Relaxed structures: SiC

Biaxial strain was applied to SiC in the (10-10) plane. Positive strain is tensile. The atoms and the rest of the lattice relaxed, so that the only stress is the imposed one.

SiC (P3m1), +0.5% biaxial strain in the (10-10) plane, relaxed in r2SCAN (VASP):
{"group": "Cm", "cell": {"a": 5.323, "b": 3.093, "c": 35.409, "beta": 90.0}, "sites": [["C", "2a", 0.0002, 0, 0.9107], ["C", "2a", 0.0002, 0, 0.482], ["C", "2a", 0.0002, 0, 0.1964], ["C", "2a", 0.0002, 0, 0.625], ["C", "2a", 0.1659, 0.5, 0.8393], ["C", "2a", 0.1659, 0.5, 0.4107], ["C", "2a", 0.1659, 0.5, 0.6964], ["C", "2a", 0.1659, 0.5, 0.2677], ["C", "2a", 0.1688, 0.5, 0.0537], ["C", "2a", 0.3316, 0, 0.768], ["C", "2a", 0.3316, 0, 0.3394], ["C", "2a", 0.3345, 0, 0.982], ["C", "2a", 0.3345, 0, 0.125], ["C", "2a", 0.3346, 0, 0.5537], ["Si", "2a", 0.0006, 0, 0.1428], ["Si", "2a", 0.0007, 0, 0.5715], ["Si", "2a", 0.1654, 0.5, 0.7858], ["Si", "2a", 0.1655, 0.5, 0.3572], ["Si", "2a", 0.1664, 0.5, 0.2142], ["Si", "2a", 0.1664, 0.5, 0.6428], ["Si", "2a", 0.1684, 0.5, 0], ["Si", "2a", 0.332, 0, 0.7143], ["Si", "2a", 0.3321, 0, 0.2857], ["Si", "2a", 0.334, 0, 0.9285], ["Si", "2a", 0.3341, 0, 0.5], ["Si", "2a", 0.335, 0, 0.0715], ["Si", "2a", 0.4997, 0.5, 0.8572], ["Si", "2a", 0.4998, 0.5, 0.4285]]}

SiC (P3m1), +0.5% biaxial strain in the (10-10) plane, relaxed in PBE (VASP):
{"group": "Cm", "cell": {"a": 5.353, "b": 3.111, "c": 35.602, "beta": 90.0}, "sites": [["C", "2a", 0.1654, 0.5, 0.5537], ["C", "2a", 0.1655, 0.5, 0.125], ["C", "2a", 0.1655, 0.5, 0.982], ["C", "2a", 0.1685, 0.5, 0.768], ["C", "2a", 0.1685, 0.5, 0.3394], ["C", "2a", 0.3311, 0, 0.0537], ["C", "2a", 0.3341, 0, 0.6964], ["C", "2a", 0.3341, 0, 0.2677], ["C", "2a", 0.3341, 0, 0.4107], ["C", "2a", 0.3341, 0, 0.8393], ["C", "2a", 0.4997, 0.5, 0.625], ["C", "2a", 0.4998, 0.5, 0.482], ["C", "2a", 0.4998, 0.5, 0.1964], ["C", "2a", 0.4998, 0.5, 0.9107], ["Si", "2a", 0.0002, 0, 0.4285], ["Si", "2a", 0.0002, 0, 0.8572], ["Si", "2a", 0.165, 0.5, 0.0715], ["Si", "2a", 0.1659, 0.5, 0.5], ["Si", "2a", 0.1659, 0.5, 0.9285], ["Si", "2a", 0.168, 0.5, 0.7143], ["Si", "2a", 0.168, 0.5, 0.2857], ["Si", "2a", 0.3316, 0, 0], ["Si", "2a", 0.3336, 0, 0.6428], ["Si", "2a", 0.3337, 0, 0.2142], ["Si", "2a", 0.3345, 0, 0.7858], ["Si", "2a", 0.3346, 0, 0.3572], ["Si", "2a", 0.4993, 0.5, 0.5715], ["Si", "2a", 0.4994, 0.5, 0.1428]]}

SiC (P3m1), +1% biaxial strain in the (10-10) plane, relaxed in r2SCAN (VASP):
{"group": "Cm", "cell": {"a": 5.316, "b": 3.109, "c": 35.585, "beta": 90.0}, "sites": [["C", "2a", 0.0004, 0, 0.9107], ["C", "2a", 0.0004, 0, 0.482], ["C", "2a", 0.0004, 0, 0.1964], ["C", "2a", 0.0005, 0, 0.625], ["C", "2a", 0.1651, 0.5, 0.8393], ["C", "2a", 0.1652, 0.5, 0.4107], ["C", "2a", 0.1652, 0.5, 0.6963], ["C", "2a", 0.1652, 0.5, 0.2677], ["C", "2a", 0.1709, 0.5, 0.0537], ["C", "2a", 0.3299, 0, 0.768], ["C", "2a", 0.3299, 0, 0.3394], ["C", "2a", 0.3356, 0, 0.982], ["C", "2a", 0.3357, 0, 0.125], ["C", "2a", 0.3357, 0, 0.5537], ["Si", "2a", 0.0013, 0, 0.1429], ["Si", "2a", 0.0013, 0, 0.5715], ["Si", "2a", 0.1643, 0.5, 0.7858], ["Si", "2a", 0.1643, 0.5, 0.3572], ["Si", "2a", 0.1661, 0.5, 0.2142], ["Si", "2a", 0.1661, 0.5, 0.6429], ["Si", "2a", 0.17, 0.5, 0], ["Si", "2a", 0.3308, 0, 0.7143], ["Si", "2a", 0.3308, 0, 0.2857], ["Si", "2a", 0.3347, 0, 0.9285], ["Si", "2a", 0.3348, 0, 0.5], ["Si", "2a", 0.3365, 0, 0.0715], ["Si", "2a", 0.4995, 0.5, 0.8572], ["Si", "2a", 0.4995, 0.5, 0.4285]]}

SiC (P3m1), +1.5% biaxial strain in the (10-10) plane, relaxed in r2SCAN (VASP):
{"group": "Cm", "cell": {"a": 5.308, "b": 3.124, "c": 35.761, "beta": 90.0}, "sites": [["C", "2a", 0.0005, 0, 0.9107], ["C", "2a", 0.0006, 0, 0.482], ["C", "2a", 0.0006, 0, 0.1963], ["C", "2a", 0.0007, 0, 0.625], ["C", "2a", 0.1644, 0.5, 0.8393], ["C", "2a", 0.1644, 0.5, 0.4107], ["C", "2a", 0.1645, 0.5, 0.2677], ["C", "2a", 0.1645, 0.5, 0.6963], ["C", "2a", 0.1729, 0.5, 0.0537], ["C", "2a", 0.3282, 0, 0.768], ["C", "2a", 0.3282, 0, 0.3393], ["C", "2a", 0.3367, 0, 0.982], ["C", "2a", 0.3367, 0, 0.125], ["C", "2a", 0.3369, 0, 0.5537], ["Si", "2a", 0.0019, 0, 0.1429], ["Si", "2a", 0.0019, 0, 0.5715], ["Si", "2a", 0.1632, 0.5, 0.7858], ["Si", "2a", 0.1632, 0.5, 0.3572], ["Si", "2a", 0.1658, 0.5, 0.2142], ["Si", "2a", 0.1658, 0.5, 0.6429], ["Si", "2a", 0.1715, 0.5, 0], ["Si", "2a", 0.3296, 0, 0.2857], ["Si", "2a", 0.3296, 0, 0.7143], ["Si", "2a", 0.3354, 0, 0.9286], ["Si", "2a", 0.3355, 0, 0.5], ["Si", "2a", 0.338, 0, 0.0715], ["Si", "2a", 0.4993, 0.5, 0.8572], ["Si", "2a", 0.4993, 0.5, 0.4286]]}

SiC (P3m1), +1.5% biaxial strain in the (10-10) plane, other dimensions held, relaxed in r2SCAN (VASP):
{"group": "Cm", "cell": {"a": 5.331, "b": 3.124, "c": 35.761, "beta": 90.0}, "sites": [["C", "2a", 0.0003, 0, 0.9107], ["C", "2a", 0.0005, 0, 0.482], ["C", "2a", 0.0005, 0, 0.1964], ["C", "2a", 0.0005, 0, 0.625], ["C", "2a", 0.1649, 0.5, 0.8393], ["C", "2a", 0.165, 0.5, 0.4107], ["C", "2a", 0.165, 0.5, 0.6963], ["C", "2a", 0.165, 0.5, 0.2677], ["C", "2a", 0.1714, 0.5, 0.0537], ["C", "2a", 0.3294, 0, 0.768], ["C", "2a", 0.3295, 0, 0.3394], ["C", "2a", 0.3358, 0, 0.982], ["C", "2a", 0.3359, 0, 0.125], ["C", "2a", 0.336, 0, 0.5537], ["Si", "2a", 0.0015, 0, 0.1429], ["Si", "2a", 0.0015, 0, 0.5715], ["Si", "2a", 0.164, 0.5, 0.7858], ["Si", "2a", 0.164, 0.5, 0.3572], ["Si", "2a", 0.166, 0.5, 0.2142], ["Si", "2a", 0.166, 0.5, 0.6429], ["Si", "2a", 0.1703, 0.5, 0], ["Si", "2a", 0.3305, 0, 0.7143], ["Si", "2a", 0.3306, 0, 0.2857], ["Si", "2a", 0.3348, 0, 0.9285], ["Si", "2a", 0.335, 0, 0.5], ["Si", "2a", 0.3369, 0, 0.0715], ["Si", "2a", 0.4994, 0.5, 0.8572], ["Si", "2a", 0.4995, 0.5, 0.4285]]}
